Relaxed structures: Cu2ZnSnSe4

In Cu2ZnSnSe4, one Cu atom in 8 was replaced by Cr or W. All runs used one cell of 32 atoms, in which the atoms and the lattice relaxed.

Cu2ZnSnSe4 (I-42m), relaxed in HSEsol:
{"group": "I-42m", "cell": {"a": 5.644, "c": 11.343}, "sites": [["Cu", "4d", 0, 0.5, 0.25], ["Se", "8i", 0.243, 0.243, 0.8671], ["Sn", "2b", 0, 0, 0.5], ["Zn", "2a", 0, 0, 0]]}

Cu2ZnSnSe4 (I-42m), relaxed in HSE06:
{"group": "I-42m", "cell": {"a": 5.709, "c": 11.507}, "sites": [["Cu", "4d", 0, 0.5, 0.25], ["Se", "8i", 0.2443, 0.2443, 0.8682], ["Sn", "2b", 0, 0, 0.5], ["Zn", "2a", 0, 0, 0]]}

Cr substituting for Cu in Cu2ZnSnSe4 (I-42m), 1 in 8, spin-polarized, relaxed in r2SCAN:
{"group": "I-4", "cell": {"a": 8.082, "c": 22.985}, "sites": [["Cr", "2a", 0, 0, 0], ["Cu", "2b", 0, 0, 0.5], ["Cu", "2c", 0, 0.5, 0.25], ["Cu", "2d", 0, 0.5, 0.75], ["Cu", "4e", 0, 0, 0.2483], ["Cu", "4f", 0, 0.5, 0.0019], ["Se", "8g", 0.0096, 0.7489, 0.1921], ["Se", "8g", 0.01, 0.2488, 0.442], ["Se", "8g", 0.0105, 0.2595, 0.939], ["Se", "8g", 0.0108, 0.7519, 0.6938], ["Sn", "8g", 0.2467, 0.7525, 0.3734], ["Zn", "8g", 0.2458, 0.249, 0.3734]]}

Cr substituting for Cu in Cu2ZnSnSe4 (I-42m), 1 in 8, spin-polarized, relaxed in PBEsol:
{"group": "I-4", "cell": {"a": 8.043, "c": 22.733}, "sites": [["Cr", "2a", 0, 0, 0], ["Cu", "2b", 0, 0, 0.5], ["Cu", "2c", 0, 0.5, 0.25], ["Cu", "2d", 0, 0.5, 0.75], ["Cu", "4e", 0, 0, 0.2488], ["Cu", "4f", 0, 0.5, 0.0018], ["Se", "8g", 0.0119, 0.2487, 0.4431], ["Se", "8g", 0.012, 0.7493, 0.1932], ["Se", "8g", 0.013, 0.2572, 0.9408], ["Se", "8g", 0.0131, 0.7513, 0.6945], ["Sn", "8g", 0.2467, 0.7519, 0.3734], ["Zn", "8g", 0.2453, 0.2494, 0.3736]]}

W substituting for Cu in Cu2ZnSnSe4 (I-42m), 1 in 8, relaxed in r2SCAN:
{"group": "I-4", "cell": {"a": 8.13, "c": 22.974}, "sites": [["Cu", "2b", 0, 0, 0.5], ["Cu", "2c", 0, 0.5, 0.25], ["Cu", "2d", 0, 0.5, 0.75], ["Cu", "4e", 0, 0, 0.2489], ["Cu", "4f", 0, 0.5, 0.0047], ["Se", "8g", 0.0072, 0.2474, 0.4419], ["Se", "8g", 0.0106, 0.749, 0.193], ["Se", "8g", 0.0214, 0.2506, 0.9443], ["Se", "8g", 0.0222, 0.751, 0.6943], ["Sn", "8g", 0.2428, 0.2505, 0.6282], ["W", "2a", 0, 0, 0], ["Zn", "8g", 0.2344, 0.2555, 0.3728]]}

W substituting for Cu in Cu2ZnSnSe4 (I-42m), 1 in 8, relaxed in PBEsol:
{"group": "I-4", "cell": {"a": 8.092, "c": 22.724}, "sites": [["Cu", "2b", 0, 0, 0.5], ["Cu", "2c", 0, 0.5, 0.25], ["Cu", "2d", 0, 0.5, 0.75], ["Cu", "4e", 0, 0, 0.2489], ["Cu", "4f", 0, 0.5, 0.0045], ["Se", "8g", 0.0083, 0.2475, 0.4431], ["Se", "8g", 0.0116, 0.7491, 0.194], ["Se", "8g", 0.0238, 0.2508, 0.9448], ["Se", "8g", 0.0245, 0.751, 0.6953], ["Sn", "8g", 0.2422, 0.2507, 0.6283], ["W", "2a", 0, 0, 0], ["Zn", "8g", 0.2331, 0.2561, 0.3727]]}
